Relaxed structures from a DFT study of interstitial Mo in HfSiO4 (I41/amd)

They can include metastable forms and reference structures, such as a clean host or a free molecule. Learned potentials proposed many of the starting structures, and made any amorphous part.

A periodic cell (Hf42MoO168Si42, charge +1, atomic moments summing to 0.9 μB), relaxed in r2SCAN:
253
Lattice="-13.1625 0 5.9708 -6.5812 -13.1625 0 3.2906 3.2906 14.927" pbc="T T T"
O -4.507 -8.235 0.342
Si -3.291 -4.925 0.745
O -6.693 -10.267 1.13
O -7.042 -12.704 1.204
O -9.889 -12.722 1.825
O -3.286 -6.141 1.825
O -3.305 -3.713 1.829
Si -6.778 -11.432 2.236
Si -6.583 -4.924 2.245
Hf -3.321 -1.641 2.238
O -5.365 -8.233 2.645
O -7.799 -8.224 2.661
O -1.237 -1.696 2.652
O -5.377 -1.633 2.655
O -11.956 -11.512 3.313
O -7.798 -4.929 3.325
O -5.365 -4.935 3.324
O -7.843 -11.406 3.419
Si -6.575 -8.227 3.734
Hf -9.871 -4.939 3.735
Hf -3.292 -4.924 3.736
Si -6.589 -1.642 3.736
Hf -9.91 -11.507 3.751
O -9.89 -9.441 4.148
O -9.873 -7.009 4.148
O -3.295 -7.005 4.144
O -9.88 -2.854 4.141
O -3.299 -2.855 4.146
O -3.283 -0.419 4.146
O -6.541 -9.457 4.803
O -13.146 -9.445 4.805
O -13.163 -7.015 4.809
O -6.579 -7.015 4.817
O -6.571 -2.858 4.813
O -6.589 -0.422 4.813
O -0.022 -0.404 4.785
Hf -13.127 -11.511 5.205
Si -9.874 -8.225 5.227
Hf -13.163 -4.955 5.217
Hf -6.577 -4.933 5.228
Si -9.838 -1.648 5.221
Si -3.281 -1.639 5.224
Hf -6.613 -11.512 5.272
O -15.194 -11.408 5.539
O -11.082 -11.516 5.644
O -11.087 -4.937 5.637
O -8.653 -4.935 5.641
O -4.503 -4.938 5.639
O -2.072 -4.932 5.637
O -8.659 -11.521 5.677
O -17.67 -11.567 5.852
O -15.237 -8.228 6.297
O -11.087 -8.228 6.309
O -8.65 -8.24 6.298
O -4.51 -8.215 6.31
O -8.634 -1.698 6.306
O -11.098 -1.64 6.275
O -4.494 -1.636 6.304
O -2.06 -1.642 6.298
Si -9.877 -11.521 6.742
Si -16.258 -11.432 6.722
Hf -13.16 -8.229 6.718
Hf -6.579 -8.216 6.721
Si -9.871 -4.952 6.718
Si -3.287 -4.936 6.72
Hf -13.282 -1.715 6.66
Hf -6.549 -1.648 6.721
O -13.165 -10.304 7.131
O -6.58 -10.305 7.132
O -13.163 -6.167 7.131
O -6.581 -6.151 7.133
O -13.162 -3.748 7.116
O -6.561 -3.721 7.13
O -6.567 0.435 7.132
O 0.006 0.434 7.13
Mo -11.518 0.134 7.464
O -16.344 -10.268 7.828
O -9.878 -10.302 7.809
O -9.869 -6.168 7.795
O -3.289 -6.151 7.803
O -9.873 -3.748 7.811
O -3.281 -3.719 7.798
O -3.291 0.423 7.809
O -9.412 0.458 7.753
Si -13.134 -11.514 8.217
Hf -16.447 -8.191 8.218
Hf -9.872 -8.233 8.213
Hf -3.293 -8.22 8.214
Si -13.163 -4.951 8.21
Si -6.574 -4.935 8.214
Hf -3.266 -1.649 8.214
Si 0 1.646 8.22
Hf -9.751 -1.714 8.268
O -14.377 -8.219 8.626
O -11.945 -8.231 8.625
O -7.795 -8.228 8.62
O -5.362 -8.224 8.627
O -7.718 -1.671 8.63
O -5.316 -1.642 8.631
O -1.198 -1.644 8.619
O -11.936 -1.641 8.653
O -18.529 -11.567 9.076
O -14.325 -11.475 9.335
O -11.92 -11.518 9.292
O -14.38 -4.933 9.288
O -11.946 -4.938 9.289
O -7.793 -4.931 9.291
O -5.359 -4.938 9.294
O -1.217 1.645 9.292
O 1.217 1.649 9.291
Hf -16.379 -11.497 9.707
Si -13.16 -8.224 9.704
Si -6.581 -8.225 9.703
Hf -9.868 -4.954 9.708
Hf -3.288 -4.933 9.707
Si -13.195 -1.647 9.708
Si -6.518 -1.646 9.72
Si 0.014 -1.644 9.703
Hf -3.285 1.641 9.714
O -16.462 -9.439 10.125
O -9.871 -9.445 10.119
O -9.874 -7.014 10.114
O -3.266 -7.009 10.133
O -9.831 -2.868 10.139
O -3.273 -2.863 10.12
O -9.832 -0.426 10.109
O -3.27 -0.43 10.124
O -13.155 -9.434 10.792
O -6.582 -9.441 10.782
O -13.164 -7.005 10.782
O -6.582 -7.009 10.784
O -13.154 -2.854 10.788
O -6.547 -2.859 10.797
O -6.554 -0.424 10.788
O 0.01 -0.427 10.779
Hf -13.145 -11.508 11.207
Si -16.459 -8.218 11.2
Si -9.88 -8.228 11.194
Si -3.27 -8.227 11.211
Hf -13.161 -4.938 11.195
Hf -6.579 -4.933 11.199
Si -9.856 -1.636 11.205
Si -3.278 -1.648 11.2
Hf -0.007 1.647 11.194
O -17.678 -11.522 11.557
O -15.249 -11.506 11.603
O -11.087 -4.932 11.603
O -8.654 -4.94 11.607
O -4.505 -4.934 11.611
O -2.071 -4.928 11.608
O -4.506 1.645 11.61
O -2.078 1.649 11.612
O 2.067 1.656 11.599
O -15.241 -8.221 12.276
O -11.096 -8.221 12.273
O -8.666 -8.222 12.273
O -4.499 -8.222 12.282
O -11.086 -1.628 12.262
O -8.644 -1.632 12.285
O -4.495 -1.644 12.28
O -2.065 -1.648 12.282
Si -16.479 -11.512 12.674
Hf -13.167 -8.221 12.684
Hf -6.604 -8.216 12.677
Si -9.872 -4.93 12.685
Si -3.287 -4.929 12.686
Hf -13.153 -1.652 12.693
Hf -6.568 -1.642 12.696
Hf 0.002 -1.646 12.687
Si -3.294 1.648 12.692
O -13.17 -10.297 13.103
O -6.605 -10.296 13.097
O -13.164 -6.149 13.1
O -6.59 -6.142 13.095
O -13.157 -3.717 13.101
O -6.584 -3.712 13.104
O -6.588 0.434 13.103
O -0.031 0.431 13.089
O -16.481 -10.296 13.756
O -9.892 -10.296 13.764
O -9.879 -6.144 13.765
O -3.283 -6.15 13.762
O -9.872 -3.71 13.761
O -3.286 -3.717 13.772
O -9.892 0.436 13.755
O -3.301 0.431 13.769
Hf -9.884 -8.22 14.17
Hf -3.369 -8.208 14.178
Si -13.161 -4.934 14.181
Si -6.585 -4.93 14.18
Hf -9.862 -1.64 14.18
Hf -3.287 -1.635 14.181
Si -6.595 1.649 14.181
Si -0.062 1.645 14.167
O -5.422 -8.182 14.55
O -14.385 -8.228 14.589
O -11.951 -8.224 14.592
O -7.828 -8.225 14.591
O -11.936 -1.643 14.589
O -7.794 -1.639 14.599
O -5.362 -1.641 14.597
O -1.217 -1.642 14.595
O -14.375 -4.935 15.263
O -11.946 -4.935 15.262
O -7.799 -4.932 15.261
O -5.368 -4.922 15.26
O -7.811 1.649 15.261
O -5.383 1.65 15.266
O 1.138 1.62 15.256
O -1.264 1.652 15.255
Si -13.169 -8.227 15.662
Si -6.614 -8.218 15.667
Hf -9.872 -4.929 15.668
Hf -3.297 -4.899 15.668
Si -6.578 -1.642 15.677
Hf -9.879 1.65 15.668
Hf -3.315 1.65 15.674
O -16.435 -9.441 16.097
O -9.874 -9.442 16.075
O -9.866 -7.002 16.075
O -9.87 -2.856 16.083
O -3.291 -2.849 16.091
O -9.868 -0.421 16.087
O -3.296 -0.42 16.091
O -13.172 -9.438 16.753
O -13.17 -7.016 16.751
O -6.583 -7.007 16.753
O -13.156 -2.861 16.752
O -6.578 -2.856 16.758
O -6.583 -0.424 16.756
Si -9.87 -8.222 17.142
Hf -13.166 -4.927 17.162
Hf -6.585 -4.929 17.166
Si -9.87 -1.641 17.164
Hf -6.589 1.639 17.163
O -11.094 -4.945 17.583
O -8.658 -4.93 17.573
O -8.655 1.661 17.591
O -4.52 1.65 17.588
O -11.088 -8.229 18.207
O -11.088 -1.652 18.242
O -8.655 -1.643 18.246
O -15.232 -8.237 18.299
Hf -13.134 -8.222 18.612
Si -9.871 -4.938 18.654
Si -9.885 1.653 18.65
O -13.202 -6.168 19.081
O -13.165 -3.726 19.069
O -6.558 2.886 19.1
O -9.91 0.421 19.715
O -9.91 2.862 19.746
Si -13.169 -4.939 20.151
O -11.948 -1.639 20.562

A periodic cell (Hf42MoO168Si42, charge +3, atomic moments summing to 2.8 μB), relaxed in r2SCAN:
253
Lattice="-13.1625 0 5.9708 -6.5812 -13.1625 0 3.2906 3.2906 14.927" pbc="T T T"
O -4.507 -8.235 0.344
Si -3.29 -4.913 0.741
O -6.729 -10.243 1.104
O -6.908 -12.694 1.22
O -9.863 -12.729 1.821
O -3.286 -6.126 1.824
O -3.299 -3.699 1.825
Si -6.787 -11.357 2.238
Si -6.584 -4.909 2.249
Hf -3.356 -1.64 2.253
O -5.365 -8.234 2.642
O -1.227 -1.703 2.625
O -7.798 -8.22 2.663
O -5.39 -1.629 2.662
O -11.949 -11.524 3.312
O -7.799 -4.922 3.329
O -5.364 -4.925 3.324
O -7.825 -11.396 3.425
Hf -9.911 -11.503 3.745
Si -6.574 -8.227 3.735
Hf -9.871 -4.943 3.733
Hf -3.292 -4.917 3.739
Si -6.607 -1.644 3.736
O -9.891 -9.447 4.145
O -9.878 -7.012 4.149
O -3.298 -6.994 4.14
O -3.294 -2.846 4.139
O -3.273 -0.419 4.14
O -9.901 -2.849 4.164
O -13.146 -9.462 4.804
O -6.529 -9.47 4.793
O -13.162 -7.037 4.805
O -6.578 -7.018 4.819
O -6.575 -2.857 4.818
O -6.599 -0.428 4.818
O -0.026 -0.382 4.768
Hf -13.127 -11.518 5.206
Si -9.873 -8.232 5.226
Hf -13.165 -5.001 5.194
Hf -6.575 -4.94 5.227
Si -9.83 -1.633 5.22
Si -3.263 -1.635 5.223
Hf -6.635 -11.505 5.316
O -15.211 -11.401 5.53
O -11.089 -11.53 5.641
O -11.096 -4.949 5.644
O -8.656 -4.947 5.64
O -4.502 -4.929 5.638
O -2.071 -4.925 5.632
O -8.67 -11.525 5.674
O -17.711 -11.609 5.968
O -8.648 -8.25 6.295
O -15.237 -8.228 6.292
O -11.088 -8.24 6.307
O -4.514 -8.202 6.312
O -8.644 -1.71 6.332
O -11.096 -1.568 6.304
O -4.481 -1.633 6.296
O -2.042 -1.641 6.294
Hf -13.386 -1.828 6.635
Si -9.887 -11.532 6.742
Si -16.248 -11.361 6.717
Hf -13.16 -8.25 6.718
Hf -6.578 -8.209 6.729
Si -9.872 -4.99 6.71
Si -3.284 -4.932 6.718
Hf -6.513 -1.657 6.705
O -13.173 -10.322 7.131
O -6.584 -10.306 7.137
O -13.164 -6.183 7.121
O -6.582 -6.148 7.131
O -13.161 -3.766 7.125
O -6.566 -3.718 7.132
O -6.593 0.417 7.135
O 0.007 0.435 7.134
Mo -11.518 0.11 7.464
O -9.546 0.465 7.736
O -9.885 -10.314 7.807
O -9.869 -6.187 7.8
O -3.288 -6.147 7.8
O -9.873 -3.767 7.801
O -3.279 -3.713 7.795
O -3.292 0.414 7.807
O -16.306 -10.247 7.852
Si -13.133 -11.53 8.217
Hf -9.871 -8.258 8.211
Hf -16.446 -8.161 8.216
Hf -3.293 -8.217 8.212
Si -13.161 -4.988 8.216
Si -6.574 -4.935 8.214
Hf -3.245 -1.65 8.221
Si 0.001 1.645 8.229
Hf -9.645 -1.829 8.293
O -14.38 -8.218 8.624
O -11.948 -8.244 8.62
O -7.796 -8.23 8.619
O -5.363 -8.22 8.63
O -7.698 -1.685 8.644
O -11.936 -1.569 8.624
O -5.304 -1.642 8.619
O -1.186 -1.645 8.617
O -18.487 -11.607 8.959
O -14.337 -11.512 9.326
O -11.924 -11.528 9.292
O -14.378 -4.943 9.286
O -11.937 -4.95 9.28
O -7.8 -4.926 9.286
O -5.36 -4.939 9.293
O -1.217 1.64 9.296
O 1.215 1.651 9.299
Si -13.162 -8.231 9.702
Si -6.583 -8.225 9.702
Hf -9.864 -5.002 9.727
Hf -3.284 -4.931 9.7
Si -13.203 -1.632 9.708
Si -6.478 -1.649 9.732
Si 0.026 -1.641 9.703
Hf -3.282 1.633 9.715
Hf -16.342 -11.451 9.765
O -9.873 -9.459 10.116
O -16.468 -9.425 10.136
O -9.877 -7.034 10.115
O -3.257 -7.006 10.133
O -9.817 -2.873 10.127
O -3.271 -2.861 10.119
O -9.838 -0.435 10.061
O -3.267 -0.432 10.124
O -13.167 -9.446 10.784
O -6.586 -9.439 10.784
O -13.16 -7.009 10.776
O -6.59 -7.009 10.783
O -6.533 -2.863 10.797
O -13.133 -2.849 10.764
O -6.54 -0.423 10.786
O 0.019 -0.426 10.781
Si -16.463 -8.197 11.207
Si -9.887 -8.249 11.195
Si -3.261 -8.224 11.204
Hf -13.16 -4.944 11.195
Hf -6.573 -4.935 11.201
Si -9.853 -1.623 11.194
Si -3.275 -1.647 11.202
Hf -6.549 1.65 11.219
Hf -0.008 1.647 11.195
O -17.677 -11.52 11.539
O -15.251 -11.502 11.611
O -8.654 -4.953 11.604
O -11.081 -4.937 11.596
O -4.502 -4.925 11.608
O -2.066 -4.913 11.601
O -4.505 1.643 11.608
O -2.076 1.649 11.614
O 2.066 1.671 11.618
O -11.085 -1.621 12.243
O -15.242 -8.211 12.273
O -11.102 -8.231 12.269
O -8.672 -8.228 12.273
O -4.5 -8.215 12.273
O -8.642 -1.618 12.268
O -4.493 -1.64 12.282
O -2.063 -1.646 12.283
Si -16.489 -11.509 12.682
Hf -13.171 -8.224 12.681
Hf -6.624 -8.217 12.666
Si -9.87 -4.932 12.685
Si -3.281 -4.906 12.676
Hf -13.14 -1.657 12.697
Hf -6.566 -1.643 12.701
Hf 0.001 -1.647 12.683
Si -3.294 1.651 12.691
O -13.173 -10.299 13.102
O -6.618 -10.291 13.1
O -13.162 -6.147 13.091
O -6.58 -6.149 13.1
O -13.151 -3.717 13.089
O -6.588 -3.715 13.101
O -6.591 0.435 13.102
O -0.043 0.429 13.091
O -3.277 -6.135 13.746
O -16.494 -10.292 13.755
O -9.895 -10.295 13.764
O -9.879 -6.146 13.764
O -9.868 -3.706 13.753
O -3.283 -3.704 13.773
O -9.903 0.437 13.754
O -3.302 0.437 13.771
Hf -3.406 -8.159 14.119
Hf -9.89 -8.221 14.168
Si -13.157 -4.933 14.174
Si -6.585 -4.929 14.179
Hf -9.857 -1.638 14.179
Hf -3.288 -1.621 14.181
Si -6.605 1.649 14.182
Si -0.1 1.646 14.155
O -14.385 -8.228 14.583
O -11.952 -8.225 14.586
O -7.824 -8.225 14.588
O -5.411 -8.212 14.558
O -11.928 -1.644 14.583
O -7.794 -1.636 14.598
O -5.362 -1.636 14.6
O -1.215 -1.636 14.594
O 1.119 1.613 15.242
O -14.372 -4.929 15.255
O -11.944 -4.93 15.256
O -7.797 -4.934 15.261
O -5.366 -4.914 15.258
O -7.819 1.647 15.265
O -5.395 1.648 15.269
O -1.275 1.659 15.266
Si -13.17 -8.228 15.651
Si -6.617 -8.222 15.666
Hf -9.872 -4.931 15.663
Hf -3.301 -4.866 15.665
Si -6.58 -1.639 15.679
Hf -9.886 1.653 15.674
Hf -3.334 1.655 15.667
O -16.428 -9.44 16.1
O -9.873 -9.444 16.074
O -9.861 -7.005 16.073
O -9.866 -2.858 16.08
O -3.29 -2.835 16.095
O -9.867 -0.417 16.092
O -3.297 -0.408 16.095
O -13.173 -9.438 16.748
O -13.165 -7.016 16.744
O -6.575 -7.012 16.751
O -13.149 -2.858 16.751
O -6.579 -2.854 16.762
O -6.588 -0.424 16.764
Si -9.86 -8.225 17.136
Hf -13.165 -4.917 17.149
Hf -6.586 -4.926 17.161
Si -9.869 -1.643 17.16
Hf -6.601 1.635 17.159
O -11.098 -4.96 17.581
O -8.657 -4.942 17.571
O -4.537 1.65 17.592
O -8.655 1.669 17.609
O -11.076 -8.232 18.206
O -11.083 -1.663 18.245
O -15.235 -8.234 18.316
O -8.659 -1.649 18.251
Hf -13.112 -8.215 18.564
Si -9.872 -4.959 18.647
Si -9.885 1.667 18.662
O -13.215 -6.182 19.089
O -13.163 -3.728 19.065
O -6.553 2.907 19.115
O -9.921 0.417 19.727
O -9.904 2.855 19.794
Si -13.171 -4.939 20.147
O -11.939 -1.63 20.565

A periodic cell (Hf42MoO168Si42, charge +5, atomic moments summing to 0.9 μB), relaxed in r2SCAN:
253
Lattice="-13.1625 0 5.9708 -6.5812 -13.1625 0 3.2906 3.2906 14.927" pbc="T T T"
O -4.539 -8.15 0.387
Si -3.29 -4.951 0.723
O -6.408 -10.23 1.069
O -6.694 -12.841 1.205
O -9.566 -12.71 1.791
O -3.28 -6.14 1.84
O -3.302 -3.747 1.821
Si -5.319 -10.209 2.225
Si -6.57 -4.908 2.235
Hf -3.402 -1.776 2.187
O -7.799 -8.201 2.604
Mo -1.135 0.283 2.611
O -5.374 -8.605 2.748
O -1.192 -1.764 2.65
O -5.36 -1.599 2.663
O -11.978 -11.551 3.318
O -7.786 -4.91 3.31
O -5.344 -4.903 3.304
O -7.945 -11.281 3.437
O -5.331 -11.295 3.388
Hf -9.866 -4.903 3.72
Si -6.598 -1.623 3.73
Si -6.697 -8.217 3.77
Hf -3.294 -4.921 3.771
Hf -10.044 -11.329 3.88
O -9.859 -6.964 4.136
O -3.307 -7.032 4.119
O -9.854 -2.848 4.134
O -3.283 -2.811 4.12
O -3.068 -0.363 4.062
O -9.901 -9.357 4.184
O -0.103 -0.249 4.29
O -6.526 -6.973 4.749
O -13.155 -9.47 4.819
O -13.177 -7.051 4.823
O -6.563 -2.838 4.804
O -6.596 -0.409 4.809
O -6.698 -9.402 4.871
Hf -13.153 -5.01 5.193
Hf -6.584 -4.9 5.212
Si -9.825 -1.633 5.202
Si -3.21 -1.583 5.198
Hf -13.223 -11.524 5.259
Hf -6.591 -11.403 5.293
Si -9.867 -8.132 5.257
O -17.735 -11.679 5.619
O -11.092 -4.939 5.638
O -8.652 -4.93 5.628
O -4.498 -4.918 5.616
O -2.074 -4.922 5.623
O -15.278 -11.472 5.693
O -11.12 -11.487 5.682
O -8.683 -11.481 5.69
O -4.454 -1.548 6.242
O -15.264 -8.274 6.335
O -4.519 -8.271 6.263
O -11.084 -8.188 6.32
O -8.642 -8.164 6.315
O -11.056 -1.63 6.271
O -8.63 -1.626 6.306
O -1.997 -1.604 6.277
Hf -13.081 -1.842 6.566
Si -16.524 -11.638 6.676
Hf -13.126 -8.254 6.709
Si -9.867 -4.943 6.709
Si -3.29 -4.923 6.71
Hf -6.542 -1.639 6.703
Si -9.889 -11.5 6.773
Hf -6.575 -8.189 6.763
O -0.003 0.404 7.043
O -13.177 -10.306 7.145
O -6.567 -10.319 7.139
O -13.178 -6.203 7.139
O -6.58 -6.134 7.101
O -13.168 -3.792 7.098
O -6.573 -3.703 7.111
O -6.6 0.432 7.133
O -16.872 -10.298 7.688
O -9.89 -10.28 7.828
O -9.877 -6.148 7.803
O -3.3 -6.149 7.771
O -9.858 -3.721 7.783
O -3.286 -3.695 7.772
O -3.305 0.435 7.818
O -9.886 0.437 7.856
Si -13.162 -11.523 8.223
Hf -9.858 -8.213 8.239
Hf -3.285 -8.225 8.191
Hf -16.309 -8.106 8.211
Si -13.165 -4.991 8.213
Si -6.586 -4.922 8.192
Hf -9.805 -1.698 8.2
Hf -3.291 -1.631 8.22
Si 0.002 1.591 8.194
O -14.346 -8.245 8.624
O -11.93 -8.248 8.626
O -7.784 -8.228 8.621
O -5.363 -8.221 8.607
O -11.908 -1.797 8.552
O -7.781 -1.645 8.621
O -5.353 -1.638 8.595
O -1.207 -1.661 8.652
O -14.409 -11.492 9.272
O -11.955 -11.528 9.305
O -14.385 -4.921 9.288
O -11.957 -4.933 9.294
O -7.802 -4.934 9.274
O -5.371 -4.932 9.264
O -1.214 1.6 9.268
O 1.216 1.59 9.27
Hf -9.863 -11.511 9.719
Si -13.124 -8.253 9.715
Si -6.57 -8.233 9.703
Hf -9.866 -4.958 9.701
Hf -3.308 -4.926 9.675
Si -13.042 -1.805 9.673
Si 0.003 -1.662 9.748
Si -6.559 -1.645 9.695
Hf -16.372 -11.619 9.843
O -16.391 -9.469 10.062
O -9.854 -9.443 10.134
O -9.868 -7.017 10.124
O -3.305 -7.002 10.09
O -9.877 -2.886 10.116
O -3.298 -2.851 10.103
O -9.906 -0.477 10.131
O -3.283 -0.424 10.113
O -13.156 -9.465 10.787
O -6.574 -9.454 10.776
O -13.161 -7.024 10.773
O -6.58 -7.019 10.781
O -6.57 -2.858 10.771
O -6.586 -0.425 10.77
O 0.006 -0.442 10.808
O -13.112 -2.823 10.871
Si -16.447 -8.265 11.176
Si -9.869 -8.229 11.213
Si -3.311 -8.22 11.156
Hf -13.152 -4.99 11.213
Hf -6.601 -4.935 11.168
Si -9.888 -1.694 11.219
Si -3.291 -1.64 11.19
Hf -6.539 1.632 11.218
Hf 0.005 1.635 11.185
O -15.235 -11.567 11.635
O -17.666 -11.55 11.633
O -11.101 -4.951 11.61
O -8.67 -4.941 11.6
O -4.535 -4.921 11.569
O -2.09 -4.908 11.588
O 2.075 1.645 11.594
O -4.49 1.653 11.613
O -2.056 1.662 11.609
O -15.239 -8.242 12.257
O -11.09 -8.229 12.284
O -8.655 -8.225 12.298
O -4.513 -8.223 12.262
O -8.674 -1.667 12.287
O -11.136 -1.624 12.262
O -4.508 -1.623 12.269
O -2.078 -1.641 12.279
Si -3.321 -4.904 12.629
Hf -13.161 -8.253 12.692
Hf -6.6 -8.224 12.662
Si -9.881 -4.943 12.688
Hf -6.581 -1.653 12.675
Hf 0 -1.656 12.693
Si -9.871 1.621 12.728
Si -3.27 1.669 12.686
Hf -13.148 -1.741 12.836
O -13.164 -10.317 13.097
O -6.543 -10.285 13.118
O -13.173 -6.18 13.092
O -6.623 -6.161 13.095
O -13.171 -3.765 13.131
O -6.607 -3.72 13.081
O -6.572 0.418 13.096
O 0.005 0.429 13.108
O -3.319 -6.116 13.715
O -3.342 -3.693 13.73
O -16.453 -10.309 13.77
O -9.863 -10.29 13.778
O -9.873 -6.153 13.776
O -9.901 -3.721 13.762
O -9.871 0.406 13.791
O -3.278 0.453 13.766
Hf -3.302 -8.183 14.079
Hf -9.884 -8.217 14.191
Si -13.178 -4.991 14.2
Si -6.645 -4.933 14.152
Hf -9.848 -1.66 14.208
Hf -3.295 -1.593 14.153
Si -6.59 1.631 14.178
Si 0.023 1.649 14.174
O -7.778 -8.265 14.638
O -14.384 -8.231 14.581
O -11.952 -8.23 14.596
O -5.312 -8.116 14.616
O -11.948 -1.67 14.627
O -1.221 -1.654 14.593
O -7.789 -1.645 14.587
O -5.35 -1.645 14.591
O -5.42 -4.943 15.233
O -14.396 -4.965 15.264
O -11.964 -4.968 15.275
O -7.83 -4.922 15.264
O -7.801 1.635 15.257
O -5.371 1.645 15.254
O 1.234 1.597 15.275
O -1.199 1.665 15.271
Hf -3.403 -4.827 15.519
Si -13.174 -8.227 15.666
Si -6.547 -8.122 15.659
Hf -9.906 -4.941 15.673
Si -6.572 -1.629 15.662
Hf -9.87 1.636 15.672
Hf -3.327 1.663 15.654
O -16.467 -9.444 16.068
O -9.895 -9.444 16.098
O -9.887 -7.012 16.098
O -9.874 -2.875 16.086
O -3.257 -2.866 16.11
O -9.863 -0.44 16.1
O -3.274 -0.413 16.072
O -13.176 -9.441 16.748
O -6.572 -2.848 16.74
O -6.581 -0.42 16.747
O -13.18 -7.019 16.761
O -6.651 -6.987 16.802
O -13.167 -2.881 16.781
Si -9.919 -8.228 17.169
Hf -13.184 -4.947 17.178
Hf -6.637 -4.874 17.156
Si -9.869 -1.662 17.169
Hf -6.582 1.648 17.15
O -11.114 -4.967 17.595
O -8.672 -4.938 17.588
O -4.503 1.648 17.564
O -8.647 1.669 17.572
O -15.265 -8.211 18.225
O -8.651 -1.677 18.248
O -11.115 -8.216 18.272
O -11.082 -1.674 18.255
Hf -13.187 -8.231 18.614
Si -9.87 1.658 18.627
Si -9.894 -4.966 18.658
O -13.243 -6.178 19.118
O -13.17 -3.734 19.094
O -6.537 2.877 19.06
O -9.844 0.402 19.688
O -9.888 2.847 19.747
Si -13.207 -4.942 20.175
O -11.937 -1.662 20.568
